Relaxed structures from a DFT study of C on Ta's site in LiTaO3 (R3c)

They can include metastable forms and reference structures, such as a clean host or a free molecule. Learned potentials proposed many of the starting structures, and made any amorphous part.

A periodic cell (CLi38O114Ta37, charge +3), relaxed in r2SCAN:
190
Lattice="7.706 10.3812 4.6005 12.8434 -1.483 -4.6005 -5.1374 11.8642 -4.6005" pbc="T T T"
O 7.732 10.352 -7.891
O 8.406 9.075 -7.636
O 8.602 11.451 -7.606
Li 10.239 8.97 -6.855
Li 7.701 13.153 -6.853
Li 5.049 8.787 -6.771
Ta 10.288 6.001 -6.19
Ta 2.6 10.373 -6.197
Ta 10.195 14.813 -6.208
O 4.297 10.153 -5.276
O 11.885 14.625 -5.251
O 12.183 3.049 -5.246
O 9.254 4.666 -5.245
O 6.81 5.736 -5.235
O 11.909 5.757 -5.202
O 4.614 7.524 -5.247
O 9.606 7.53 -5.23
O 1.602 9.07 -5.21
O 11.716 9.147 -5.238
O -0.884 10.171 -5.24
O 1.954 11.905 -5.237
O 12.169 11.943 -5.248
O 4.121 13.484 -5.231
O 9.229 13.452 -5.236
O 6.78 14.479 -5.238
O 9.604 16.332 -5.212
O 11.824 17.94 -5.233
O 6.962 9.31 -5.064
C 7.697 10.38 -5.063
O 7.133 11.551 -5.072
O 8.985 10.283 -5.028
Li 10.29 3.155 -4.628
Li 2.589 7.407 -4.582
Li 7.71 7.457 -4.599
Li 12.836 7.462 -4.601
Li 0.051 11.838 -4.603
Li 5.16 11.837 -4.602
Li 10.22 11.838 -4.594
Li 7.675 16.3 -4.568
Li 12.802 16.314 -4.609
Ta 10.115 0.245 -4.147
Ta -2.467 13.304 -4.014
Ta 15.361 17.771 -3.985
Ta 7.734 4.454 -3.894
Ta 12.832 4.455 -3.878
Ta 0.024 8.923 -3.871
Ta 2.566 13.329 -3.886
Ta 12.773 13.411 -3.94
Ta 10.269 17.771 -3.873
Ta 5.101 8.925 -3.83
Ta 10.261 8.852 -3.824
Ta 7.746 13.37 -3.826
O 8.727 3.097 -2.96
O 6.161 7.59 -2.956
O 10.884 10.447 -2.952
O -1.557 12.002 -2.957
O 13.774 12.023 -2.953
O 16.3 13.162 -2.953
O 13.492 14.905 -2.955
O 8.699 -0.233 -2.942
O 10.958 1.404 -2.884
O 5.792 1.537 -2.937
O 3.58 3.134 -2.931
O 13.801 3.099 -2.918
O 11.184 4.196 -2.939
O 6.067 4.256 -2.926
O 3.215 6.01 -2.93
O 8.354 5.962 -2.905
O 13.486 5.968 -2.909
O 1.005 7.582 -2.913
O 11.246 7.563 -2.901
O -1.628 8.737 -2.904
O 3.493 8.721 -2.904
O 8.627 8.689 -2.857
O 13.729 8.679 -2.942
O 0.653 10.439 -2.9
O 5.778 10.425 -2.869
O 16.041 10.451 -2.921
O 3.557 12.018 -2.911
O 8.698 12.028 -2.861
O 0.905 13.147 -2.938
O 6.056 13.116 -2.95
O 11.184 13.171 -2.915
O -2.028 14.811 -2.92
O 3.211 14.868 -2.917
O 8.369 14.864 -2.9
O 0.989 16.474 -2.92
O 6.164 16.456 -2.934
O 11.292 16.478 -2.916
O 16.425 16.6 -2.918
O 3.486 17.571 -2.943
O 8.626 17.588 -2.913
O 13.774 17.646 -2.926
O 10.927 19.305 -2.921
Li 7.701 1.466 -2.252
Li 15.411 5.918 -2.271
Li -0.025 5.955 -2.287
Li 5.141 5.964 -2.288
Li 12.768 10.335 -2.298
Li -0.032 14.839 -2.304
Li 5.158 14.82 -2.287
Li 15.442 14.885 -2.282
Li 7.737 19.294 -2.287
Li 10.277 5.894 -2.236
Li 2.553 10.393 -2.227
Li 7.703 10.38 -2.18
Li 10.282 14.857 -2.223
Ta 15.245 11.92 -1.701
Ta 10.28 2.911 -1.598
Ta 0.005 3.009 -1.599
Ta 5.177 3.005 -1.624
Ta 2.545 7.402 -1.562
Ta 7.697 7.4 -1.572
Ta 12.866 7.398 -1.567
Ta 17.951 7.394 -1.602
Ta -0.023 11.895 -1.593
Ta 5.133 11.879 -1.579
Ta 10.283 11.873 -1.574
Ta 2.573 16.283 -1.614
Ta 7.695 16.348 -1.556
Ta 12.88 16.306 -1.591
Ta 5.181 20.717 -1.612
O 1.956 0.047 -0.704
O 4.162 1.622 -0.656
O 17.019 11.841 -0.66
O 4.15 19.432 -0.651
O 1.651 20.563 -0.658
O 1.623 2.757 -0.615
O 6.79 2.757 -0.63
O 9.672 4.446 -0.626
O 4.479 4.478 -0.619
O 1.559 6.084 -0.608
O 6.671 6.084 -0.627
O 11.839 6.078 -0.634
O 4.199 7.212 -0.613
O 9.342 7.176 -0.611
O 14.501 7.202 -0.618
O 7.053 8.936 -0.608
O 12.224 8.946 -0.638
O 1.922 8.957 -0.622
O 14.451 10.55 -0.631
O 4.117 10.57 -0.596
O 9.278 10.551 -0.605
O 19.518 10.573 -0.618
O 11.944 11.648 -0.641
O 1.608 11.664 -0.608
O 6.768 11.665 -0.597
O 4.496 13.418 -0.627
O 9.651 13.402 -0.602
O 14.732 13.423 -0.648
O 1.551 15 -0.628
O 6.694 15.01 -0.618
O 11.854 15.032 -0.612
O 4.204 16.134 -0.625
O 9.357 16.11 -0.625
O 1.914 17.853 -0.631
O 7.06 17.857 -0.601
O 17.408 8.926 -0.519
Li 2.571 13.368 -0.058
Li 2.556 4.433 0.028
Li 7.713 4.45 0.009
Li 5.126 8.902 0.008
Li 10.297 8.888 0.01
Li 7.696 13.362 0.01
Li 12.824 13.354 0.029
Li 5.135 17.819 0.03
Li 15.41 8.87 0.063
Ta 5.112 5.916 0.713
Ta 10.279 5.906 0.708
Ta 2.54 10.4 0.718
Ta 7.714 10.368 0.702
Ta 12.867 10.381 0.704
Ta 10.281 14.847 0.722
Ta 5.122 14.868 0.713
O 11.224 10.15 1.645
O 3.459 5.676 1.668
O 10.939 7.443 1.657
O 5.75 7.453 1.686
O 3.557 9.094 1.711
O 8.711 9.063 1.687
O 13.899 9.068 1.665
O 6.07 10.168 1.7
O 8.318 11.892 1.717
O 6.133 13.543 1.668
O 8.63 14.633 1.682
O 5.745 16.406 1.68
Li 5.144 11.878 1.956
Li 7.71 7.404 2.236
Li 10.284 11.836 2.218
Li 7.711 10.409 3.89

A periodic cell (CLi38O114Ta37, atomic moments summing to 0.8 μB), relaxed in r2SCAN:
190
Lattice="7.706 10.3812 4.6005 12.8434 -1.483 -4.6005 -5.1374 11.8642 -4.6005" pbc="T T T"
Li 7.7 10.402 -8.707
O 8.595 8.858 -7.792
O 6.053 10.456 -7.632
O 8.633 11.77 -7.62
Li 10.284 8.918 -6.859
Li 5.212 8.956 -6.873
Li 7.694 13.235 -6.9
Ta 10.267 5.934 -6.183
Ta 2.589 10.371 -6.198
Ta 10.265 14.799 -6.19
O 12.204 3.019 -5.222
O 9.292 4.605 -5.211
O 6.82 5.73 -5.224
O 11.91 5.728 -5.213
O 4.612 7.521 -5.229
O 9.605 7.49 -5.236
O 1.575 9.053 -5.212
O 11.714 9.123 -5.236
O -0.918 10.165 -5.219
O 4.246 10.165 -5.216
O 1.914 11.888 -5.207
O 12.174 11.935 -5.216
O 4.129 13.46 -5.22
O 9.261 13.471 -5.209
O 6.787 14.473 -5.224
O 11.909 14.623 -5.217
O 9.627 16.344 -5.21
O 11.822 17.946 -5.229
O 6.972 9.3 -5.07
O 8.999 10.264 -5.068
C 7.707 10.372 -5.074
O 7.151 11.54 -5.035
Li 10.278 2.921 -4.577
Li 2.584 7.409 -4.578
Li 7.721 7.43 -4.561
Li 12.833 7.423 -4.582
Li 5.164 11.823 -4.597
Li 10.238 11.847 -4.576
Li -0.035 11.874 -4.573
Li 7.699 16.288 -4.581
Li 12.79 16.279 -4.613
Ta 15.369 17.663 -3.961
Ta 10.302 -0.082 -3.856
Ta 7.715 4.44 -3.872
Ta 12.825 4.43 -3.867
Ta 0.012 8.912 -3.871
Ta 2.557 13.306 -3.899
Ta 12.836 13.348 -3.87
Ta -2.631 13.364 -3.858
Ta 10.285 17.778 -3.879
Ta 10.267 8.843 -3.837
Ta 5.096 8.919 -3.833
Ta 7.755 13.358 -3.834
O 10.89 10.429 -2.95
O 8.593 -0.218 -2.921
O 5.79 1.527 -2.941
O 10.917 1.502 -2.906
O 3.59 3.138 -2.937
O 8.712 3.106 -2.913
O 13.83 3.119 -2.904
O 11.197 4.22 -2.897
O 6.072 4.25 -2.935
O 3.217 6.005 -2.938
O 8.361 5.973 -2.911
O 13.476 5.973 -2.916
O 1.006 7.573 -2.916
O 6.159 7.588 -2.944
O 11.242 7.551 -2.907
O -1.64 8.682 -2.917
O 3.49 8.718 -2.904
O 8.626 8.69 -2.872
O 13.728 8.674 -2.938
O 0.631 10.429 -2.899
O 5.783 10.416 -2.866
O 16.029 10.43 -2.939
O -1.57 12.028 -2.915
O 3.56 12.013 -2.906
O 8.712 12.015 -2.864
O 13.83 12.031 -2.931
O 0.914 13.147 -2.914
O 6.07 13.104 -2.94
O 16.327 13.136 -2.936
O 11.199 13.153 -2.9
O -1.9 14.913 -2.928
O 3.226 14.854 -2.935
O 8.381 14.852 -2.901
O 13.502 14.907 -2.936
O 6.167 16.445 -2.933
O 16.404 16.416 -2.933
O 1.005 16.462 -2.936
O 11.312 16.489 -2.908
O 3.493 17.572 -2.928
O 8.633 17.575 -2.916
O 13.816 17.643 -2.877
O 10.918 19.31 -2.909
Li 7.699 1.464 -2.289
Li -0.017 5.924 -2.26
Li 5.138 5.925 -2.27
Li 15.415 5.913 -2.267
Li 12.84 10.38 -2.278
Li -0.016 14.844 -2.278
Li 5.164 14.807 -2.277
Li 15.42 14.797 -2.251
Li 7.706 19.276 -2.26
Li 10.266 5.884 -2.225
Li 2.538 10.397 -2.224
Li 10.307 14.842 -2.23
Li 7.706 10.373 -2.149
Ta 0.007 2.947 -1.562
Ta 10.27 2.904 -1.593
Ta 5.14 2.954 -1.571
Ta 2.548 7.389 -1.559
Ta 7.703 7.403 -1.567
Ta 12.868 7.404 -1.563
Ta 17.975 7.42 -1.578
Ta -0.039 11.901 -1.595
Ta 5.135 11.863 -1.568
Ta 10.281 11.856 -1.563
Ta 15.425 11.861 -1.571
Ta 2.592 16.24 -1.623
Ta 7.704 16.331 -1.56
Ta 12.88 16.307 -1.57
Ta 5.146 20.798 -1.581
O 4.172 1.637 -0.658
O 1.688 2.791 -0.676
O 17.293 8.958 -0.679
O 17.049 11.671 -0.654
O 1.902 17.801 -0.661
O 1.958 0.07 -0.646
O 6.806 2.749 -0.629
O 4.494 4.5 -0.632
O 9.669 4.452 -0.611
O 1.569 6.076 -0.605
O 6.694 6.082 -0.626
O 11.847 6.081 -0.62
O 4.212 7.205 -0.632
O 9.353 7.18 -0.61
O 14.496 7.215 -0.609
O 1.909 8.938 -0.63
O 7.069 8.938 -0.604
O 12.193 8.932 -0.626
O 4.114 10.549 -0.612
O 9.275 10.54 -0.6
O 14.404 10.526 -0.629
O 19.537 10.558 -0.624
O 1.598 11.636 -0.619
O 11.935 11.643 -0.628
O 6.78 11.65 -0.604
O 4.491 13.405 -0.629
O 9.652 13.398 -0.608
O 14.768 13.406 -0.631
O 1.56 14.977 -0.631
O 6.709 14.987 -0.626
O 11.861 15.026 -0.612
O 4.221 16.107 -0.633
O 9.367 16.107 -0.632
O 7.056 17.841 -0.613
O 4.141 19.438 -0.608
O 1.618 20.492 -0.64
Li 2.586 4.433 0.037
Li 7.716 4.436 0.004
Li 5.128 8.892 0.046
Li 10.276 8.882 0.045
Li 15.422 8.91 0.034
Li 2.552 13.326 0.048
Li 12.85 13.349 0.047
Li 5.154 17.785 0.049
Li 7.71 13.344 0.054
Ta 5.125 5.92 0.722
Ta 10.285 5.916 0.726
Ta 2.553 10.373 0.722
Ta 7.704 10.378 0.748
Ta 12.863 10.374 0.713
Ta 5.138 14.824 0.726
Ta 10.266 14.832 0.736
O 3.48 5.722 1.685
O 10.916 7.44 1.692
O 5.763 7.461 1.658
O 3.548 9.044 1.666
O 8.711 9.046 1.685
O 13.845 9.044 1.687
O 6.048 10.172 1.68
O 11.202 10.157 1.669
O 8.355 11.917 1.678
O 6.146 13.511 1.672
O 8.624 14.639 1.672
O 5.778 16.364 1.68
Li 7.682 7.411 2.281
Li 5.12 11.869 2.361
Li 10.294 11.879 2.359

A periodic cell (CLi38O114Ta37, charge +2, atomic moments summing to 0.9 μB), relaxed in r2SCAN:
190
Lattice="7.706 10.3812 4.6005 12.8434 -1.483 -4.6005 -5.1374 11.8642 -4.6005" pbc="T T T"
O 7.274 11.068 -8.016
O 8.315 11.837 -7.671
O 8.483 8.847 -7.562
Li 10.207 8.953 -6.877
Li 5.084 8.794 -6.791
Li 7.667 13.463 -6.814
Ta 10.257 5.976 -6.224
Ta 2.614 10.372 -6.202
Ta 10.226 14.827 -6.216
O 12.194 3.053 -5.255
O 11.714 9.142 -5.251
O 4.303 10.153 -5.27
O 1.965 11.907 -5.267
O 12.17 11.944 -5.254
O 9.284 4.629 -5.221
O 6.823 5.737 -5.235
O 11.917 5.754 -5.232
O 4.619 7.525 -5.242
O 9.619 7.493 -5.222
O 1.604 9.077 -5.219
O -0.89 10.19 -5.243
O 4.128 13.487 -5.243
O 9.227 13.48 -5.249
O 6.777 14.5 -5.249
O 11.9 14.628 -5.249
O 9.61 16.345 -5.224
O 11.832 17.932 -5.242
O 6.965 9.318 -5.079
O 8.989 10.295 -5.053
C 7.699 10.388 -5.077
O 7.131 11.556 -5.065
Li 10.302 3.093 -4.593
Li 2.592 7.421 -4.588
Li 7.718 7.475 -4.63
Li 12.837 7.451 -4.592
Li 0.078 11.842 -4.616
Li 5.151 11.84 -4.584
Li 10.235 11.864 -4.598
Li 7.677 16.307 -4.611
Li 12.883 16.34 -4.601
Ta 10.239 0.21 -4.093
Ta -2.478 13.322 -4.043
Ta 7.749 4.469 -3.91
Ta 12.814 4.49 -3.902
Ta 0.006 8.918 -3.887
Ta 2.572 13.343 -3.883
Ta 12.805 13.398 -3.944
Ta 10.287 17.77 -3.882
Ta 15.473 17.871 -3.851
Ta 5.107 8.931 -3.835
Ta 10.264 8.853 -3.844
Ta 7.747 13.37 -3.84
O 6.166 7.593 -2.961
O 10.889 10.446 -2.966
O 0.887 13.13 -2.965
O 6.057 13.123 -2.964
O 3.218 14.86 -2.954
O 0.999 16.453 -2.957
O 6.173 16.472 -2.959
O 3.496 17.57 -2.952
O 8.787 -0.253 -2.926
O 5.79 1.538 -2.936
O 10.959 1.546 -2.943
O 3.578 3.137 -2.942
O 8.712 3.111 -2.939
O 13.822 3.16 -2.927
O 11.191 4.245 -2.927
O 6.066 4.261 -2.936
O 3.226 6.022 -2.949
O 8.364 5.966 -2.912
O 13.492 6 -2.935
O 1.016 7.603 -2.927
O 11.261 7.581 -2.911
O -1.634 8.713 -2.923
O 3.495 8.734 -2.913
O 8.627 8.691 -2.879
O 13.744 8.699 -2.941
O 5.785 10.428 -2.879
O 16.072 10.445 -2.918
O 0.619 10.454 -2.921
O -1.649 12.048 -2.91
O 3.558 12.008 -2.927
O 8.704 12.039 -2.874
O 13.813 12.025 -2.944
O 16.335 13.145 -2.944
O 11.198 13.156 -2.933
O -2.04 14.829 -2.938
O 8.376 14.867 -2.916
O 13.499 14.888 -2.948
O 16.438 16.43 -2.943
O 11.29 16.473 -2.913
O 8.634 17.6 -2.931
O 13.771 17.624 -2.917
O 10.945 19.299 -2.925
Li 7.717 1.447 -2.267
Li 15.422 5.923 -2.281
Li -0.012 5.985 -2.292
Li 5.145 5.977 -2.293
Li 12.791 10.356 -2.301
Li -0.024 14.827 -2.312
Li 5.139 14.843 -2.299
Li 15.437 14.846 -2.318
Li 7.745 19.302 -2.291
Li 10.285 5.925 -2.242
Li 2.54 10.402 -2.241
Li 7.707 10.388 -2.184
Li 10.302 14.844 -2.249
Ta 0.018 3.057 -1.67
Ta 15.299 11.902 -1.676
Ta 10.252 2.945 -1.595
Ta 5.187 3.027 -1.648
Ta 2.556 7.41 -1.568
Ta 7.703 7.41 -1.58
Ta 12.884 7.411 -1.569
Ta 17.987 7.385 -1.585
Ta -0.027 11.894 -1.598
Ta 5.13 11.881 -1.586
Ta 10.291 11.871 -1.588
Ta 2.548 16.33 -1.585
Ta 12.906 16.333 -1.621
Ta 7.708 16.353 -1.584
Ta 5.163 20.72 -1.608
O 19.447 10.61 -0.847
O 1.915 0.039 -0.662
O 6.705 15.016 -0.662
O 4.226 16.116 -0.659
O 1.908 17.816 -0.665
O 4.161 19.404 -0.676
O 1.672 20.508 -0.673
O 4.142 1.639 -0.636
O 1.608 2.757 -0.644
O 6.779 2.753 -0.639
O 4.472 4.484 -0.636
O 9.658 4.479 -0.629
O 1.567 6.095 -0.627
O 6.682 6.081 -0.645
O 11.846 6.094 -0.646
O 4.213 7.214 -0.631
O 9.353 7.196 -0.624
O 14.515 7.215 -0.621
O 7.062 8.94 -0.618
O 1.932 8.961 -0.624
O 12.222 8.951 -0.635
O 9.287 10.544 -0.625
O 14.454 10.549 -0.628
O 4.119 10.569 -0.609
O 11.951 11.649 -0.648
O 1.597 11.663 -0.612
O 6.776 11.658 -0.623
O 17.035 11.765 -0.616
O 4.49 13.415 -0.648
O 9.663 13.409 -0.626
O 14.759 13.415 -0.648
O 1.556 14.973 -0.641
O 11.864 15.036 -0.628
O 9.368 16.125 -0.646
O 7.065 17.867 -0.626
O 17.462 8.894 -0.486
Li 7.713 4.443 0.047
Li 2.543 4.45 0.036
Li 5.138 8.901 0.023
Li 10.296 8.896 0.009
Li 2.574 13.364 -0.041
Li 7.698 13.369 -0.029
Li 12.841 13.357 -0.004
Li 5.123 17.798 0.02
Li 15.459 8.881 0.062
Ta 5.133 5.918 0.702
Ta 10.275 5.93 0.706
Ta 2.565 10.395 0.725
Ta 7.719 10.383 0.702
Ta 12.868 10.381 0.703
Ta 5.131 14.88 0.681
Ta 10.314 14.863 0.685
O 6.172 13.549 1.581
O 8.639 14.676 1.639
O 3.48 5.689 1.663
O 5.759 7.452 1.664
O 10.943 7.466 1.653
O 3.57 9.094 1.71
O 8.719 9.074 1.685
O 13.922 9.078 1.651
O 6.083 10.162 1.693
O 11.23 10.168 1.662
O 8.361 11.92 1.652
O 5.794 16.382 1.666
Li 5.216 11.906 2.104
Li 10.281 11.857 2.169
Li 7.705 7.397 2.36
Li 7.69 10.364 3.998

A periodic cell (CLi16O48Ta15, charge +3), relaxed in HSE06:
80
Lattice="5.1374 -8.8982 0 -5.1374 -8.8982 0 -5.1374 -2.9661 -9.201" pbc="T T T"
Li -2.643 -16.33 -9.164
Li -7.692 -16.118 -9.184
Li -5.109 -11.944 -9.147
Ta -2.739 -10.131 -8.713
Ta -7.621 -10.42 -8.594
Ta -5.145 -14.856 -8.455
Ta -5.193 -5.953 -8.542
O 0.06 -11.911 -7.84
O -4.213 -19.745 -7.567
O -6.656 -11.689 -7.56
O -4.433 -4.279 -7.596
O -4.156 -16.155 -7.469
O -6.78 -15.07 -7.488
O -1.636 -15.041 -7.502
O -4.529 -13.335 -7.466
O -4.164 -10.607 -7.521
O -1.931 -8.951 -7.458
O -7.159 -8.9 -7.511
O -4.126 -7.164 -7.515
Li -7.68 -13.317 -6.937
Li -0.013 -9.058 -6.897
Li -2.689 -13.501 -6.803
Li -5.158 -8.888 -6.825
Ta -2.574 -16.359 -6.193
Ta -5.134 -11.831 -6.203
Ta -2.586 -7.43 -6.18
O -3.603 -17.631 -5.186
O -3.108 -14.745 -5.234
O -6.277 -13.078 -5.24
O -3.483 -12.103 -5.245
O -5.784 -10.325 -5.235
O -3.601 -8.718 -5.219
O -0.945 -7.723 -5.208
O -6.089 -7.64 -5.218
O -3.195 -5.882 -5.201
O -0.772 -12.907 -5.047
O 1.254 -11.975 -4.97
C -0.032 -11.855 -5.025
O -0.559 -10.684 -5.03
Li -5.156 -14.804 -4.924
Li -0.01 -14.817 -4.642
Li -2.573 -10.396 -4.619
Li 2.541 -10.362 -4.599
Ta -5.152 -8.91 -3.889
Ta -2.629 -4.445 -3.878
Ta -2.627 -13.325 -3.847
Ta 0.021 -8.85 -3.823
O -1.637 -9.131 -2.952
O -1.64 -18.028 -2.887
O -1.582 -14.623 -2.938
O 0.924 -13.57 -2.855
O -4.262 -13.526 -2.929
O -1.957 -11.831 -2.882
O -4.146 -10.191 -2.906
O -4.569 -7.389 -2.876
O 0.654 -7.352 -2.87
O -1.639 -5.775 -2.906
O -1.987 -2.924 -2.916
O 0.983 -10.151 -2.806
Li -2.509 -16.312 -2.609
Li -2.662 -7.498 -2.393
Li -5.165 -11.781 -2.331
Li -0.016 -11.863 -2.144
Ta -0.131 -5.873 -1.69
Ta -0.011 -14.806 -1.573
Ta -2.551 -10.407 -1.595
Ta 2.532 -10.395 -1.562
Li -5.152 -8.877 -0.654
O -3.173 -8.817 -0.693
O -1.062 -16.118 -0.594
O -0.659 -13.296 -0.598
O -3.607 -11.67 -0.635
O 1.553 -11.7 -0.581
O -0.946 -10.611 -0.588
O -0.962 -7.243 -0.629
O -3.537 -6.154 -0.586
O 1.577 -5.955 -0.612
O -0.687 -4.397 -0.611
O -0.936 -1.704 -0.617
O 2.012 -8.871 -0.47

A periodic cell (CLi16O48Ta15, charge +2, net moment 1 μB), relaxed in HSE06:
80
Lattice="5.1374 -8.8982 0 -5.1374 -8.8982 0 -5.1374 -2.9661 -9.201" pbc="T T T"
Li -7.708 -16.212 -9.161
Li -5.035 -11.958 -9.169
Li -2.58 -16.297 -9.134
Ta -2.622 -10.193 -8.658
Ta -7.623 -10.419 -8.63
Ta -5.174 -14.867 -8.465
Ta -5.089 -5.884 -8.418
O -0.41 -11.185 -8.012
O -4.539 -19.335 -7.647
O -4.165 -16.122 -7.459
O -6.79 -15.083 -7.49
O -1.654 -15.085 -7.496
O -4.562 -13.315 -7.499
O -6.755 -11.657 -7.492
O -4.123 -10.646 -7.529
O -7.191 -8.915 -7.514
O -1.901 -8.9 -7.486
O -4.12 -7.339 -7.509
O -4.394 -4.563 -7.503
Li -2.702 -13.538 -6.857
Li -5.148 -8.926 -6.871
Li -2.631 -4.438 -6.929
Li -0.042 -8.8 -6.767
Ta -2.55 -16.345 -6.201
Ta -5.142 -11.845 -6.209
Ta -2.626 -7.447 -6.188
O -3.603 -17.624 -5.192
O -3.121 -14.733 -5.247
O -6.241 -13.109 -5.234
O -3.489 -12.094 -5.25
O -5.771 -10.329 -5.245
O -3.575 -8.762 -5.195
O -0.948 -7.757 -5.207
O -6.078 -7.65 -5.215
O -3.19 -5.902 -5.192
O -0.753 -12.897 -5.067
O 1.284 -11.972 -5.021
C -0.002 -11.854 -5.044
O -0.536 -10.685 -5.009
Li -5.156 -14.855 -4.813
Li -5.15 -5.89 -4.705
Li -2.546 -10.399 -4.583
Li 2.543 -10.361 -4.585
Ta -2.625 -13.318 -3.874
Ta -5.144 -8.916 -3.882
Ta -2.58 -4.476 -3.88
Ta 0.043 -8.859 -3.812
O -1.533 -14.599 -3.026
O -1.621 -18.039 -2.881
O -4.229 -13.555 -2.913
O 0.942 -13.535 -2.885
O -1.963 -11.822 -2.889
O -4.149 -10.198 -2.88
O -1.626 -9.139 -2.922
O -4.523 -7.382 -2.919
O 0.681 -7.382 -2.872
O -1.597 -5.805 -2.931
O -1.962 -2.942 -2.934
O 1.01 -10.168 -2.8
Li -2.453 -16.288 -2.492
Li -2.624 -7.498 -2.451
Li -0.003 -11.834 -2.163
Li -0.021 -2.919 -2.211
Ta 0.01 -14.78 -1.639
Ta -2.565 -10.427 -1.58
Ta 2.572 -10.437 -1.55
Ta -0.083 -5.865 -1.638
O -1.149 -16.07 -0.83
O -0.657 -13.294 -0.621
O -3.578 -11.733 -0.644
O 1.551 -11.717 -0.584
O -0.945 -10.596 -0.589
Li -5.17 -8.951 -0.588
O -3.232 -8.859 -0.626
O -0.989 -7.284 -0.61
O -3.541 -6.164 -0.615
O 1.591 -6.069 -0.578
O -0.704 -4.474 -0.643
O -0.904 -1.779 -0.64
O 2.093 -8.942 -0.409

A periodic cell (CLi16O48Ta15, charge +1), relaxed in HSE06:
80
Lattice="5.1374 -8.8982 0 -5.1374 -8.8982 0 -5.1374 -2.9661 -9.201" pbc="T T T"
Li -2.678 -16.377 -9.154
Li -5.171 -11.893 -9.171
Li -2.556 -7.426 -9.173
Li -0.164 -11.925 -8.889
Ta -5.14 -14.836 -8.473
Ta -2.643 -10.383 -8.519
Ta -5.202 -6.013 -8.508
Ta -7.76 -10.442 -8.4
O -1.744 -11.717 -7.788
O -1.966 -8.835 -7.55
O -4.133 -16.125 -7.472
O -6.765 -15.056 -7.504
O -4.51 -13.293 -7.524
O -6.691 -11.706 -7.487
O -4.286 -10.57 -7.523
O -7.137 -8.871 -7.485
O -4.169 -7.261 -7.493
O -1.618 -14.986 -7.431
O -4.504 -4.389 -7.405
O -4.153 -19.67 -7.176
Li -2.499 -13.227 -6.973
Li -0.088 -8.958 -6.88
Li -5.181 -8.924 -6.844
Li -2.55 -4.48 -6.846
O -0.043 -12.709 -6.278
Ta -2.556 -16.296 -6.156
Ta -5.103 -11.868 -6.197
Ta -2.591 -7.456 -6.21
C 0.638 -11.439 -5.936
O -3.395 -12.126 -5.254
O -0.252 -10.654 -5.277
O -0.938 -7.794 -5.261
O -3.144 -5.858 -5.254
O -3.388 -2.893 -5.26
O -3.152 -14.741 -5.17
O -6.12 -13.156 -5.2
O -5.702 -10.348 -5.194
O -3.554 -8.736 -5.188
O -6.053 -7.637 -5.211
O -3.528 -17.566 -5.127
Li -2.415 -10.491 -4.706
Li -0.113 -6.037 -4.673
Li -7.588 -10.298 -4.487
Li -5.009 -6.028 -4.531
Ta -5.118 -8.916 -3.859
Ta 0.042 -8.948 -3.883
Ta -2.585 -4.405 -3.899
Ta -2.808 -13.349 -3.762
O -1.576 -14.581 -3
O 0.896 -13.543 -2.996
O -1.632 -9.209 -2.977
O -1.629 -18.029 -2.921
O -1.985 -11.853 -2.92
O -4.16 -10.21 -2.85
O 0.999 -10.224 -2.872
O 0.529 -7.371 -2.93
O -4.499 -7.347 -2.929
O -1.648 -5.729 -2.902
O -1.96 -2.908 -2.907
O -4.365 -13.483 -2.838
Li -0.04 -11.883 -2.312
Li -2.608 -7.456 -2.328
Li 2.55 -7.429 -2.278
Li -0.111 -2.86 -2.239
Ta -0.033 -14.829 -1.595
Ta -2.588 -10.382 -1.56
Ta 2.534 -10.364 -1.546
Ta -0.116 -5.992 -1.54
O -1.117 -16.072 -0.716
O 1.827 -8.804 -0.732
O 1.544 -6.074 -0.695
O -0.617 -13.278 -0.639
O 1.573 -11.693 -0.579
O -0.955 -10.6 -0.606
O -3.212 -8.868 -0.561
O -1.092 -7.264 -0.558
O -0.949 -1.722 -0.593
O -3.595 -11.663 -0.53
O -3.62 -6.21 -0.497
O -0.731 -4.441 -0.531

A periodic cell (CLi16O48Ta15, charge -1), relaxed in HSE06:
80
Lattice="5.1374 -8.8982 0 -5.1374 -8.8982 0 -5.1374 -2.9661 -9.201" pbc="T T T"
Ta -5.139 -14.83 -8.485
Li -0.005 -11.863 -8.541
Ta -7.766 -10.371 -8.489
Ta -2.555 -10.446 -8.484
Ta -5.09 -5.883 -8.486
O -4.196 -19.335 -7.642
O -1.706 -11.76 -7.639
O -4.373 -4.495 -7.643
O -4.122 -16.116 -7.509
O -6.759 -15.063 -7.516
O -1.612 -15.033 -7.52
O -4.526 -13.302 -7.519
O -6.728 -11.677 -7.507
O -4.254 -10.581 -7.547
O -1.935 -8.879 -7.52
O -7.034 -8.817 -7.549
O -4.12 -7.294 -7.545
Li -2.483 -13.319 -6.906
Li -0.012 -8.981 -6.908
Li -5.137 -8.902 -6.938
Li -2.639 -4.403 -6.906
Ta -2.522 -16.321 -6.243
Ta -5.157 -11.83 -6.239
Ta -2.594 -7.454 -6.241
O -3.066 -14.716 -5.271
O -6.248 -13.106 -5.261
O -0.933 -7.767 -5.266
O -3.568 -17.606 -5.239
O -3.515 -12.082 -5.235
O -5.777 -10.323 -5.233
O -3.572 -8.741 -5.228
O -6.052 -7.62 -5.227
O -3.179 -5.892 -5.243
O -0.741 -12.916 -5.079
O 1.288 -11.98 -5.078
C 0.004 -11.862 -5.094
O -0.535 -10.692 -5.078
Li -5.138 -14.833 -4.623
Li -2.549 -10.419 -4.604
Li 2.532 -10.38 -4.607
Li -5.111 -5.898 -4.608
Ta -2.62 -13.325 -3.874
Ta -5.14 -8.898 -3.897
Ta 0.05 -8.865 -3.873
Ta -2.563 -4.509 -3.871
O -1.546 -14.617 -2.964
O -4.228 -13.552 -2.977
O -1.611 -9.144 -2.972
O 0.654 -7.354 -2.978
O -1.56 -5.787 -2.975
O -1.974 -2.923 -2.976
O -1.635 -18.008 -2.939
O 0.944 -13.566 -2.914
O -1.942 -11.82 -2.918
O -4.133 -10.205 -2.935
O 1.007 -10.198 -2.911
O -4.502 -7.368 -2.943
Li -2.555 -7.447 -2.252
Li -0.03 -2.963 -2.252
Li 0.002 -11.869 -2.191
Li 2.587 -7.392 -2.246
Ta 0.012 -14.854 -1.591
Ta -2.586 -10.382 -1.593
Ta 2.581 -10.37 -1.592
Ta 0.001 -5.932 -1.548
O -3.567 -11.744 -0.7
O -3.145 -8.843 -0.655
O 1.896 -8.83 -0.704
O -0.967 -7.265 -0.679
O -3.456 -6.118 -0.697
O 1.646 -6.109 -0.682
O -0.665 -4.419 -0.683
O -0.944 -1.743 -0.653
O -1.031 -16.106 -0.649
O -0.606 -13.304 -0.629
O 1.56 -11.674 -0.624
O -0.941 -10.611 -0.624
Li -2.553 -13.381 -0.029
Li -0.026 -8.894 -0.028
Li -2.541 -4.426 -0.026
